Relaxed structures: ScAlO3

The amount of Hf in ScAlO3 was varied, by putting it in place of one Sc atom in cells of 40 and 20 atoms. In each cell the atoms and the lattice relaxed.

Hf substituting for Sc in ScAlO3 (Pnma), 12.5% Hf, spin-polarized, relaxed in r2SCAN (VASP):
40
Lattice="5.2633 0 -4.9516 -5.2655 0 -4.9539 0 7.1747 0" pbc="T T T"
O 1.611 0.428 -8.382
O 1.611 3.159 -8.382
O 0.217 5.381 -8.009
Hf -2.229 1.794 -7.547
Al 0.023 3.607 -7.431
Sc 2.27 5.381 -7.354
Al 0.023 7.155 -7.431
O -0.234 1.794 -6.87
O -1.633 3.966 -6.515
O -1.633 6.796 -6.515
O -4.257 3.992 -5.884
O 1.016 4.005 -5.892
O -4.257 6.77 -5.884
O 1.016 6.757 -5.892
O -2.831 1.794 -5.572
O 2.399 1.794 -5.499
Sc 4.895 5.381 -5.064
Al 2.62 3.602 -4.97
Sc -0.366 5.381 -5.014
Al 2.62 7.16 -4.97
Sc -4.887 1.794 -4.876
Sc 0.361 1.794 -4.861
Al -2.633 3.597 -4.948
Al -2.633 7.165 -4.948
O -2.409 5.381 -4.418
O 2.857 5.381 -4.378
O -1.017 0.41 -4.013
O 4.205 0.464 -3.968
O 4.205 3.123 -3.968
O -1.017 3.177 -4.013
O 1.632 0.44 -3.397
O 1.632 3.148 -3.397
O 0.238 5.381 -3.022
Al -0.012 0.001 -2.466
Sc -2.259 1.794 -2.55
Al -0.012 3.586 -2.466
Sc 2.262 5.381 -2.378
O -0.22 1.794 -1.924
O -1.608 4.006 -1.523
O -1.608 6.756 -1.523

Hf substituting for Sc in ScAlO3 (Pnma), 12.5% Hf, spin-polarized, relaxed in PBE (VASP):
40
Lattice="5.3012 0 -4.9898 -5.3031 0 -4.9918 0 7.2581 0" pbc="T T T"
O 1.624 0.444 -8.447
O 1.624 3.185 -8.447
O 0.233 5.444 -8.085
Hf -2.246 1.815 -7.606
Al 0.024 3.651 -7.488
Al 0.024 7.236 -7.488
Sc 2.291 5.444 -7.404
O -0.242 1.815 -6.908
O -1.647 4.022 -6.564
O -1.647 6.865 -6.564
O -4.289 4.049 -5.93
O 1.022 4.065 -5.94
O -4.289 6.838 -5.93
O 1.022 6.822 -5.94
O -2.864 1.815 -5.623
O 2.403 1.815 -5.559
Sc -0.361 5.444 -5.053
Sc 4.935 5.444 -5.107
Al -2.652 3.641 -4.985
Al 2.639 3.644 -5.01
Al -2.652 7.246 -4.985
Al 2.639 7.243 -5.01
Sc -4.924 1.815 -4.908
Sc 0.359 1.815 -4.894
O -2.412 5.444 -4.433
O 2.89 5.444 -4.402
O -1.022 0.427 -4.042
O 4.236 0.481 -3.997
O 4.236 3.148 -3.997
O -1.022 3.202 -4.042
O 1.642 0.454 -3.427
O 1.642 3.175 -3.427
O 0.249 5.444 -3.059
Sc -2.279 1.815 -2.576
Al -0.013 0.002 -2.484
Al -0.013 3.627 -2.484
Sc 2.282 5.444 -2.398
O -0.235 1.815 -1.92
O -1.622 4.064 -1.535
O -1.622 6.823 -1.535

Hf substituting for Sc in ScAlO3 (Pnma), 25% Hf, spin-polarized, relaxed in r2SCAN (GPAW):
20
Lattice="0.0031 0 4.9732 -5.3017 0 -0.0032 0 -7.1679 0" pbc="T T T"
Sc -4.926 -5.376 0.072
O -2.415 -1.792 0.535
O -1.057 -6.72 0.98
O -1.057 -4.032 0.98
O -3.65 -6.734 1.554
O -3.65 -4.018 1.554
O -5.062 -1.792 1.928
Hf -2.227 -5.376 2.393
Al -5.283 -3.565 2.493
Al -5.283 -0.019 2.493
Sc -3.017 -1.792 2.555
O -0.217 -5.376 3.024
O -1.646 -3.219 3.407
O -1.646 -0.365 3.407
O -4.296 -3.186 4.048
O -4.296 -0.398 4.048
O -2.864 -5.376 4.381
Sc -0.368 -1.792 4.9
Al -2.662 -3.561 4.959
Al -2.662 -0.023 4.959

Hf substituting for Sc in ScAlO3 (Pnma), 25% Hf, spin-polarized, relaxed in PBE (VASP):
20
Lattice="0.0019 0 5.0085 -5.3326 0 -0.002 0 -7.2287 0" pbc="T T T"
Sc -4.96 -5.421 0.076
O -2.426 -1.807 0.542
O -1.069 -6.774 0.994
O -1.069 -4.069 0.994
O -3.67 -6.787 1.566
O -3.67 -4.056 1.566
O -5.087 -1.807 1.94
Hf -2.244 -5.421 2.405
Al -5.315 -3.599 2.513
Al -5.315 -0.016 2.513
Sc -3.026 -1.807 2.57
O -0.231 -5.421 3.046
O -1.655 -3.238 3.435
O -1.655 -0.376 3.435
O -4.321 -3.208 4.075
O -4.321 -0.407 4.075
O -2.884 -5.421 4.401
Sc -0.364 -1.807 4.936
Al -2.677 -3.594 4.995
Al -2.677 -0.02 4.995
